LiBiCrO4 (P4322)

The starting structure is that of LiMnSbO4 (P4322), with Mn replaced by Cr, and Sb replaced by Bi.

VASP relaxed the atoms and the lattice in PBE+U, with PBE PAW potentials (Li_sv, O, Cr_pv, Bi), a 520 eV cutoff, Gaussian smearing of 0.05 eV, U = 3.7 eV on Cr d and 4×4×3 k-points along the computed cell's own vectors. r2SCAN was run once at that geometry, with no U, from the same starting spins. Its potential for Cr has the 3p shell in the core. The spins are collinear and spin–orbit coupling is left out, so no moment has an orbital part. An atom's moment is the part within a sphere round it, so the atoms' moments needn't add up to the cell's. In a test, such moments on V to Ni lay typically 0.2 to 0.4 μB from measured ordered moments. In a test, a search of spin orders like the one below ended with antiparallel spins for three in four known antiferromagnets, and with parallel ones for seven in eight ferromagnets.

Computing times, on virtual CPUs of a shared Intel Xeon server
Method | k-points | Work | Runs | Total CPU time
PBE+U (VASP) | 4×4×3 | 1 cell of 28 atoms, relaxed | 5 | 2.5 h
r2SCAN (VASP) | 4×4×3 | 1 cell of 28 atoms, fixed geometry | 1 | 59 min
A total includes any relaxation, mostly from another method's geometry, and further runs for band edges, spin states, other properties or references, whose cells and meshes can differ.

The PBE+U formation energy is against the pure elements, each relaxed by the same method but with no U on Cr. It includes the fitted corrections of Wang et al. (2021) that the Materials Project uses: −0.687 eV for each O and −1.999 eV for each Cr. In a test on known compounds, such values lay typically 0.05 eV per atom from measured enthalpies, and over 0.18 in one case of ten. It doesn't show whether the crystal is stable against other compounds.

The crystal is tetragonal (P4322). Its 28-atom cell in POSCAR format:
LiBiCrO4
1.0
6.4968 0 0
0 6.4968 0
0 0 8.6925
Li O Cr Bi
4 16 4 4
Direct
0.8364 0 0.25
0.1636 0 0.75
0 0.1636 0.5
0 0.8364 0
0.7623 0.9773 0.4936
0.2377 0.9773 0.5064
0.0227 0.2377 0.2564
0.9773 0.2377 0.7436
0.0227 0.7623 0.2436
0.9773 0.7623 0.7564
0.7623 0.0227 0.0064
0.2377 0.0227 0.9936
0.484 0.2374 0.2322
0.516 0.2374 0.7678
0.7626 0.516 0.5178
0.2374 0.516 0.4822
0.7626 0.484 0.9822
0.2374 0.484 0.0178
0.516 0.7626 0.7322
0.484 0.7626 0.2678
0.2496 0.2496 0.125
0.7504 0.7504 0.625
0.7504 0.2496 0.875
0.2496 0.7504 0.375
0.5 0.1974 0.5
0.8026 0.5 0.25
0.1974 0.5 0.75
0.5 0.8026 0

Spin moments in μB, in the same order of atoms:
PBE+U: 0.00 0.00 0.00 0.00 −0.02 −0.02 −0.02 −0.02 −0.02 −0.02 −0.02 −0.02 −0.03 −0.03 −0.03 −0.03 −0.03 −0.03 −0.03 −0.03 2.03 2.03 2.03 2.03 0.03 0.03 0.03 0.03
r2SCAN: 0.00 0.00 0.00 0.00 0.00 0.00 0.00 0.00 0.00 0.00 0.00 0.00 0.00 0.00 0.00 0.00 0.00 0.00 0.00 0.00 1.89 1.89 1.89 1.89 0.04 0.04 0.04 0.04

Net spin moment of the 28-atom cell: PBE+U gives 8.00 μB, r2SCAN gives 8.00 μB
Formation energy: PBE+U gives −1.853 eV/atom
Volume: PBE+U gives 13.10 Å³ per atom

In PBE+U the state given has parallel spins, and a gap at the computed k-points. Its spins started with sizes of 4 μB on Cr. The crystal was first relaxed from a start with parallel spins, and two other patterns of signs were then tried at that geometry. The first state is the one given. The nearest other had antiparallel spins that don't cancel, with a net moment of 4.00 μB for this cell, and lay 2 meV per atom of Cr above it. So small a difference leaves the true order open. The relaxation kept the symmetry of the atoms and their starting spins. Any distortions of under 0.02 Å were then averaged out.